Relaxed structures: C4H4N8

Hydrostatic pressure was applied to C4H4N8. The atoms and the lattice relaxed at each pressure.

C4H4N8 (P21/c), relaxed in HSE06+D3 (VASP):
{"group": "P2_1/c", "cell": {"a": 7.401, "b": 5.31, "c": 9.367, "beta": 114.27}, "sites": [["C", "4e", 0.1579, 0.2296, 0.6563], ["C", "4e", 0.2799, 0.2201, 0.5803], ["H", "4e", 0.0752, 0.0826, 0.6817], ["H", "4e", 0.3266, 0.0705, 0.5259], ["N", "4e", 0.1507, 0.0275, 0.2023], ["N", "4e", 0.2604, 0.6134, 0.659], ["N", "4e", 0.3398, 0.037, 0.0843], ["N", "4e", 0.4626, 0.5763, 0.5299]]}

C4H4N8 (P21/c), relaxed in r2SCAN+D4 (our DFT code):
{"group": "P2_1/c", "cell": {"a": 7.435, "b": 5.257, "c": 9.28, "beta": 115.77}, "sites": [["C", "4e", 0.1577, 0.2304, 0.6542], ["C", "4e", 0.2791, 0.2192, 0.5786], ["H", "4e", 0.075, 0.0822, 0.6788], ["H", "4e", 0.325, 0.0679, 0.5244], ["N", "4e", 0.1511, 0.0239, 0.2007], ["N", "4e", 0.2613, 0.6189, 0.6585], ["N", "4e", 0.34, 0.0355, 0.0833], ["N", "4e", 0.4632, 0.5789, 0.5297]]}

C4H4N8 (P21/c), at 0.5 GPa, relaxed in HSE06+D3 (VASP):
{"group": "P2_1/c", "cell": {"a": 7.375, "b": 5.253, "c": 9.253, "beta": 115.09}, "sites": [["C", "4e", 0.1563, 0.2307, 0.6566], ["C", "4e", 0.2779, 0.2198, 0.5798], ["H", "4e", 0.0725, 0.0832, 0.6819], ["H", "4e", 0.3236, 0.0684, 0.5246], ["N", "4e", 0.1511, 0.0238, 0.2037], ["N", "4e", 0.2617, 0.6176, 0.6604], ["N", "4e", 0.3395, 0.0353, 0.0845], ["N", "4e", 0.4629, 0.5778, 0.53]]}

C4H4N8 (P21/c), at 0.5 GPa, relaxed in rVV10 (our DFT code):
{"group": "P2_1/c", "cell": {"a": 7.387, "b": 5.205, "c": 9.178, "beta": 116.75}, "sites": [["C", "4e", 0.1552, 0.2192, 0.6557], ["C", "4e", 0.278, 0.2105, 0.5796], ["H", "4e", 0.0728, 0.0674, 0.6808], ["H", "4e", 0.3252, 0.0574, 0.5249], ["N", "4e", 0.1463, 0.0312, 0.2031], ["N", "4e", 0.2568, 0.6177, 0.6607], ["N", "4e", 0.3379, 0.039, 0.084], ["N", "4e", 0.4619, 0.5802, 0.5299]]}

C4H4N8 (P21/c), at 0.5 GPa, relaxed in r2SCAN+D3(BJ) (our DFT code):
{"group": "P2_1/c", "cell": {"a": 7.383, "b": 5.2, "c": 9.153, "beta": 116.63}, "sites": [["C", "4e", 0.1568, 0.2236, 0.6543], ["C", "4e", 0.2795, 0.2135, 0.5789], ["H", "4e", 0.0747, 0.0729, 0.6795], ["H", "4e", 0.3274, 0.0611, 0.5252], ["N", "4e", 0.1481, 0.0278, 0.2002], ["N", "4e", 0.258, 0.6179, 0.6577], ["N", "4e", 0.3387, 0.0376, 0.0829], ["N", "4e", 0.462, 0.5795, 0.5293]]}

C4H4N8 (P21/c), at 0.5 GPa, relaxed in r2SCAN+D4 (our DFT code):
{"group": "P2_1/c", "cell": {"a": 7.393, "b": 5.202, "c": 9.168, "beta": 116.57}, "sites": [["C", "4e", 0.1567, 0.2264, 0.6543], ["C", "4e", 0.2787, 0.2156, 0.5785], ["H", "4e", 0.074, 0.0763, 0.6792], ["H", "4e", 0.3252, 0.0629, 0.5241], ["N", "4e", 0.1496, 0.0254, 0.201], ["N", "4e", 0.2599, 0.6195, 0.6586], ["N", "4e", 0.3391, 0.0363, 0.0831], ["N", "4e", 0.4625, 0.5798, 0.5294]]}

C4H4N8 (P21/c), at 1 GPa, relaxed in HSE06+D3 (VASP):
{"group": "P2_1/c", "cell": {"a": 7.326, "b": 5.203, "c": 9.177, "beta": 115.77}, "sites": [["C", "4e", 0.1559, 0.2251, 0.6567], ["C", "4e", 0.278, 0.2154, 0.5796], ["H", "4e", 0.0724, 0.0755, 0.6821], ["H", "4e", 0.3244, 0.0631, 0.5243], ["N", "4e", 0.1498, 0.0273, 0.204], ["N", "4e", 0.2602, 0.6166, 0.6606], ["N", "4e", 0.3387, 0.0368, 0.0844], ["N", "4e", 0.462, 0.5784, 0.5296]]}

C4H4N8 (P21/c), at 1 GPa, relaxed in rVV10 (our DFT code):
{"group": "P2_1/c", "cell": {"a": 7.356, "b": 5.165, "c": 9.115, "beta": 117.34}, "sites": [["C", "4e", 0.1545, 0.2173, 0.6558], ["C", "4e", 0.2774, 0.2086, 0.5793], ["H", "4e", 0.0719, 0.0643, 0.6809], ["H", "4e", 0.3247, 0.0545, 0.5243], ["N", "4e", 0.1458, 0.0315, 0.2035], ["N", "4e", 0.2565, 0.6187, 0.6611], ["N", "4e", 0.3374, 0.039, 0.0839], ["N", "4e", 0.4616, 0.581, 0.5297]]}

C4H4N8 (P21/c), at 1 GPa, relaxed in r2SCAN+D3(BJ) (our DFT code):
{"group": "P2_1/c", "cell": {"a": 7.34, "b": 5.158, "c": 9.08, "beta": 117.2}, "sites": [["C", "4e", 0.1563, 0.2191, 0.6546], ["C", "4e", 0.2795, 0.2099, 0.579], ["H", "4e", 0.0743, 0.0668, 0.6799], ["H", "4e", 0.3282, 0.0567, 0.5252], ["N", "4e", 0.1467, 0.0304, 0.2006], ["N", "4e", 0.2566, 0.6173, 0.6578], ["N", "4e", 0.338, 0.0388, 0.0829], ["N", "4e", 0.4612, 0.58, 0.5289]]}

C4H4N8 (P21/c), at 1 GPa, relaxed in r2SCAN+D4 (our DFT code):
{"group": "P2_1/c", "cell": {"a": 7.349, "b": 5.159, "c": 9.097, "beta": 117.16}, "sites": [["C", "4e", 0.1558, 0.2225, 0.6544], ["C", "4e", 0.2783, 0.2123, 0.5784], ["H", "4e", 0.0732, 0.0709, 0.6793], ["H", "4e", 0.3255, 0.0589, 0.5237], ["N", "4e", 0.1483, 0.0274, 0.2013], ["N", "4e", 0.2588, 0.6193, 0.6589], ["N", "4e", 0.3385, 0.0372, 0.0831], ["N", "4e", 0.462, 0.5804, 0.5292]]}

C4H4N8 (P21/c), at 1.5 GPa, relaxed in HSE06+D3 (VASP):
{"group": "P2_1/c", "cell": {"a": 7.284, "b": 5.163, "c": 9.121, "beta": 116.33}, "sites": [["C", "4e", 0.156, 0.2177, 0.6564], ["C", "4e", 0.279, 0.2096, 0.5797], ["H", "4e", 0.0734, 0.0658, 0.6822], ["H", "4e", 0.327, 0.0566, 0.5249], ["N", "4e", 0.1476, 0.033, 0.2032], ["N", "4e", 0.2575, 0.6135, 0.6596], ["N", "4e", 0.3378, 0.0399, 0.0839], ["N", "4e", 0.4607, 0.5783, 0.5291]]}

C4H4N8 (P21/c), at 1.5 GPa, relaxed in rVV10 (our DFT code):
{"group": "P2_1/c", "cell": {"a": 7.326, "b": 5.133, "c": 9.056, "beta": 117.76}, "sites": [["C", "4e", 0.154, 0.2136, 0.6556], ["C", "4e", 0.2773, 0.2058, 0.579], ["H", "4e", 0.0715, 0.0594, 0.6808], ["H", "4e", 0.3253, 0.0512, 0.5239], ["N", "4e", 0.1447, 0.0338, 0.2036], ["N", "4e", 0.2555, 0.618, 0.6612], ["N", "4e", 0.3369, 0.04, 0.0838], ["N", "4e", 0.4612, 0.5814, 0.5296]]}

C4H4N8 (P21/c), at 1.5 GPa, relaxed in r2SCAN+D3(BJ) (our DFT code):
{"group": "P2_1/c", "cell": {"a": 7.313, "b": 5.12, "c": 9.017, "beta": 117.71}, "sites": [["C", "4e", 0.1554, 0.219, 0.6549], ["C", "4e", 0.2784, 0.2094, 0.5787], ["H", "4e", 0.0729, 0.0661, 0.6803], ["H", "4e", 0.3265, 0.055, 0.5243], ["N", "4e", 0.1468, 0.0288, 0.2016], ["N", "4e", 0.2572, 0.6197, 0.6588], ["N", "4e", 0.3377, 0.0378, 0.083], ["N", "4e", 0.4612, 0.581, 0.5288]]}

C4H4N8 (P21/c), at 1.5 GPa, relaxed in r2SCAN+D4 (our DFT code):
{"group": "P2_1/c", "cell": {"a": 7.317, "b": 5.123, "c": 9.03, "beta": 117.66}, "sites": [["C", "4e", 0.1553, 0.2198, 0.6547], ["C", "4e", 0.2782, 0.2099, 0.5785], ["H", "4e", 0.0727, 0.067, 0.6799], ["H", "4e", 0.3259, 0.0557, 0.5239], ["N", "4e", 0.1472, 0.0285, 0.2016], ["N", "4e", 0.2578, 0.6196, 0.659], ["N", "4e", 0.3379, 0.0377, 0.0831], ["N", "4e", 0.4614, 0.581, 0.5289]]}
